KInGe (P-6m2)

This crystal was derived from KAlGe (P-6m2) by replacing Al by In.

Structure relaxed by r2SCAN in the program VASP. Also run on that structure: RPA@r2SCAN (VASP). Relaxed separately: PBEsol (Quantum ESPRESSO) and the machine-learned potential MACE-MPA-0.

Computing times, on virtual CPUs of a shared Intel Xeon server
Method | k-points | One run
r2SCAN (VASP) | 10×10×7 | not given
r2SCAN (GPAW) | 10×10×7 | 1.8 min on 2 CPUs
PBEsol (Quantum ESPRESSO) | 10×10×7 | not given
r2SCAN+rVV10 (VASP) | 10×10×7 | not given
TASK (VASP) | 10×10×7 | not given
HSE06 (VASP) | 10×10×6 | not given
RPA@r2SCAN (VASP) | n/a | not given
MACE-MPA-0 | n/a | under 1 s on 1 CPU
One run is the wall time to compute the 3-atom cell from scratch, at fixed geometry with those k-points, plus any analysis of its bands, orbitals and charges, which differs between methods. HSE06 (VASP) takes its exact exchange from every second k-point along each axis. The RPA's time for a cell covers about twenty starts of its program, on the primitive cell and several k-meshes, which count as one run.

The RPA's numerical error is about 5 meV per atom in a crystal with a clear gap and 15 in one without, or at times three times that, so it doesn't resolve smaller differences. The density of states is a broadened average over interpolated bands, and can be 20% or more from the value at the Fermi level itself.

{"space_group": "P-6m2 (No. 187)", "abc_angstrom": [4.529, 4.529, 5.503], "angles": [90, 90, 120], "sites": [["In", "1d", 0.3333, 0.6667, 0.5], ["K", "1a", 0, 0, 0], ["Ge", "1f", 0.6667, 0.3333, 0.5]]}

Formation energy (eV/atom): r2SCAN gives −0.232, PBEsol gives −0.127, RPA@r2SCAN gives −0.139, MACE-MPA-0 gives −0.128
Volume per atom (Å³): r2SCAN gives 32.59, PBEsol gives 32.00, MACE-MPA-0 gives 33.31
Bulk modulus (GPa): MACE-MPA-0 gives 25
Density of states at E_F (states/eV per atom): r2SCAN gives 0.07, PBEsol gives 0.11

It has no band gap in r2SCAN, and the states at the Fermi level are mainly Ge p and In p. It has none in HSE06 either.

At 0 K, MACE-MPA-0 finds a vibration that is very soft or unstable.